Relaxed structures: Cs2KScCl6

In Cs2KScCl6, every Sc atom was replaced by Al, In or Lu. Each began in the structure of Cs2KScCl6, and the atoms and the lattice relaxed within its symmetry.

Cs2KScCl6 (Fm-3m), relaxed in HSE06 (VASP):
{"group": "Fm-3m", "cell": {"a": 11.01}, "sites": [["Cl", "24e", 0, 0, 0.2738], ["Cs", "8c", 0.25, 0.25, 0.25], ["K", "4a", 0, 0, 0], ["Sc", "4b", 0, 0, 0.5]]}

Cs2KScCl6 (Fm-3m), relaxed in LDA (GPAW):
{"group": "Fm-3m", "cell": {"a": 10.539}, "sites": [["Cl", "24e", 0, 0, 0.2693], ["Cs", "8c", 0.25, 0.25, 0.25], ["K", "4a", 0, 0, 0], ["Sc", "4b", 0, 0, 0.5]]}

Cs2KScCl6 (Fm-3m), relaxed in r2SCAN0 (VASP):
{"group": "Fm-3m", "cell": {"a": 10.895}, "sites": [["Cl", "24e", 0, 0, 0.2722], ["Cs", "8c", 0.25, 0.25, 0.25], ["K", "4a", 0, 0, 0], ["Sc", "4b", 0, 0, 0.5]]}

Cs2KScCl6 (Fm-3m), relaxed in WC (SIESTA):
{"group": "Fm-3m", "cell": {"a": 10.802}, "sites": [["Cl", "24e", 0, 0, 0.2717], ["Cs", "8c", 0.25, 0.25, 0.25], ["K", "4a", 0, 0, 0], ["Sc", "4b", 0, 0, 0.5]]}

Cs2KAlCl6 (Fm-3m), relaxed in HSE06 (VASP):
{"group": "Fm-3m", "cell": {"a": 10.723}, "sites": [["Al", "4b", 0, 0, 0.5], ["Cl", "24e", 0, 0, 0.2823], ["Cs", "8c", 0.25, 0.25, 0.25], ["K", "4a", 0, 0, 0]]}

Cs2KAlCl6 (Fm-3m), relaxed in PBEsol (VASP):
{"group": "Fm-3m", "cell": {"a": 10.552}, "sites": [["Al", "4b", 0, 0, 0.5], ["Cl", "24e", 0, 0, 0.2796], ["Cs", "8c", 0.25, 0.25, 0.25], ["K", "4a", 0, 0, 0]]}

Cs2KAlCl6 (Fm-3m), relaxed in LDA (GPAW):
{"group": "Fm-3m", "cell": {"a": 10.299}, "sites": [["Al", "4b", 0, 0, 0.5], ["Cl", "24e", 0, 0, 0.2766], ["Cs", "8c", 0.25, 0.25, 0.25], ["K", "4a", 0, 0, 0]]}

Cs2KAlCl6 (Fm-3m), relaxed in r2SCAN0 (VASP):
{"group": "Fm-3m", "cell": {"a": 10.605}, "sites": [["Al", "4b", 0, 0, 0.5], ["Cl", "24e", 0, 0, 0.281], ["Cs", "8c", 0.25, 0.25, 0.25], ["K", "4a", 0, 0, 0]]}

Cs2KAlCl6 (Fm-3m), relaxed in WC (SIESTA):
{"group": "Fm-3m", "cell": {"a": 10.56}, "sites": [["Al", "4b", 0, 0, 0.5], ["Cl", "24e", 0, 0, 0.2782], ["Cs", "8c", 0.25, 0.25, 0.25], ["K", "4a", 0, 0, 0]]}

Cs2KInCl6 (Fm-3m), unstable to distortion according to a learned potential, relaxed in HSE06 (VASP):
{"group": "Fm-3m", "cell": {"a": 11.074}, "sites": [["Cl", "24e", 0, 0, 0.2722], ["Cs", "8c", 0.25, 0.25, 0.25], ["In", "4b", 0, 0, 0.5], ["K", "4a", 0, 0, 0]]}

Cs2KInCl6 (Fm-3m), unstable to distortion according to a learned potential, relaxed in PBEsol (VASP):
{"group": "Fm-3m", "cell": {"a": 10.891}, "sites": [["Cl", "24e", 0, 0, 0.2696], ["Cs", "8c", 0.25, 0.25, 0.25], ["In", "4b", 0, 0, 0.5], ["K", "4a", 0, 0, 0]]}

Cs2KInCl6 (Fm-3m), unstable to distortion according to a learned potential, relaxed in LDA (GPAW):
{"group": "Fm-3m", "cell": {"a": 10.607}, "sites": [["Cl", "24e", 0, 0, 0.2667], ["Cs", "8c", 0.25, 0.25, 0.25], ["In", "4b", 0, 0, 0.5], ["K", "4a", 0, 0, 0]]}

Cs2KInCl6 (Fm-3m), unstable to distortion according to a learned potential, relaxed in r2SCAN0 (VASP):
{"group": "Fm-3m", "cell": {"a": 10.938}, "sites": [["Cl", "24e", 0, 0, 0.2708], ["Cs", "8c", 0.25, 0.25, 0.25], ["In", "4b", 0, 0, 0.5], ["K", "4a", 0, 0, 0]]}

Cs2KInCl6 (Fm-3m), unstable to distortion according to a learned potential, relaxed in WC (SIESTA):
{"group": "Fm-3m", "cell": {"a": 10.91}, "sites": [["Cl", "24e", 0, 0, 0.2684], ["Cs", "8c", 0.25, 0.25, 0.25], ["In", "4b", 0, 0, 0.5], ["K", "4a", 0, 0, 0]]}

Cs2KLuCl6 (Fm-3m), unstable to distortion according to a learned potential, relaxed in HSE06 (VASP):
{"group": "Fm-3m", "cell": {"a": 11.197}, "sites": [["Cl", "24e", 0, 0, 0.2688], ["Cs", "8c", 0.25, 0.25, 0.25], ["K", "4a", 0, 0, 0], ["Lu", "4b", 0, 0, 0.5]]}

Cs2KLuCl6 (Fm-3m), unstable to distortion according to a learned potential, relaxed in PBEsol (VASP):
{"group": "Fm-3m", "cell": {"a": 10.995}, "sites": [["Cl", "24e", 0, 0, 0.2674], ["Cs", "8c", 0.25, 0.25, 0.25], ["K", "4a", 0, 0, 0], ["Lu", "4b", 0, 0, 0.5]]}

Cs2KLuCl6 (Fm-3m), unstable to distortion according to a learned potential, relaxed in LDA (GPAW):
{"group": "Fm-3m", "cell": {"a": 10.711}, "sites": [["Cl", "24e", 0, 0, 0.2647], ["Cs", "8c", 0.25, 0.25, 0.25], ["K", "4a", 0, 0, 0], ["Lu", "4b", 0, 0, 0.5]]}

Cs2KLuCl6 (Fm-3m), unstable to distortion according to a learned potential, relaxed in r2SCAN0 (VASP):
{"group": "Fm-3m", "cell": {"a": 11.078}, "sites": [["Cl", "24e", 0, 0, 0.2675], ["Cs", "8c", 0.25, 0.25, 0.25], ["K", "4a", 0, 0, 0], ["Lu", "4b", 0, 0, 0.5]]}

Cs2KLuCl6 (Fm-3m), unstable to distortion according to a learned potential, relaxed in WC (SIESTA):
{"group": "Fm-3m", "cell": {"a": 10.983}, "sites": [["Cl", "24e", 0, 0, 0.2672], ["Cs", "8c", 0.25, 0.25, 0.25], ["K", "4a", 0, 0, 0], ["Lu", "4b", 0, 0, 0.5]]}

Cs2KAlCl6 (Fm-3m), held on the lattice of Cs2KScCl6, relaxed in HSE06 (VASP):
{"group": "Fm-3m", "cell": {"a": 11.012}, "sites": [["Al", "4b", 0, 0, 0.5], ["Cl", "24e", 0, 0, 0.2862], ["Cs", "8c", 0.25, 0.25, 0.25], ["K", "4a", 0, 0, 0]]}

Cs2KAlCl6 (Fm-3m), held on the lattice of Cs2KScCl6, relaxed in PBEsol (VASP):
{"group": "Fm-3m", "cell": {"a": 10.819}, "sites": [["Al", "4b", 0, 0, 0.5], ["Cl", "24e", 0, 0, 0.2832], ["Cs", "8c", 0.25, 0.25, 0.25], ["K", "4a", 0, 0, 0]]}

Cs2KAlCl6 (Fm-3m), held on the lattice of Cs2KScCl6, relaxed in r2SCAN (VASP):
{"group": "Fm-3m", "cell": {"a": 10.916}, "sites": [["Al", "4b", 0, 0, 0.5], ["Cl", "24e", 0, 0, 0.2843], ["Cs", "8c", 0.25, 0.25, 0.25], ["K", "4a", 0, 0, 0]]}

Cs2KAlCl6 (Fm-3m), held on the lattice of Cs2KScCl6, relaxed in LDA (GPAW):
{"group": "Fm-3m", "cell": {"a": 10.539}, "sites": [["Al", "4b", 0, 0, 0.5], ["Cl", "24e", 0, 0, 0.2797], ["Cs", "8c", 0.25, 0.25, 0.25], ["K", "4a", 0, 0, 0]]}

Cs2KAlCl6 (Fm-3m), held on the lattice of Cs2KScCl6, relaxed in r2SCAN0 (VASP):
{"group": "Fm-3m", "cell": {"a": 10.897}, "sites": [["Al", "4b", 0, 0, 0.5], ["Cl", "24e", 0, 0, 0.2849], ["Cs", "8c", 0.25, 0.25, 0.25], ["K", "4a", 0, 0, 0]]}

Cs2KAlCl6 (Fm-3m), held on the lattice of Cs2KScCl6, relaxed in WC (SIESTA):
{"group": "Fm-3m", "cell": {"a": 10.802}, "sites": [["Al", "4b", 0, 0, 0.5], ["Cl", "24e", 0, 0, 0.2813], ["Cs", "8c", 0.25, 0.25, 0.25], ["K", "4a", 0, 0, 0]]}
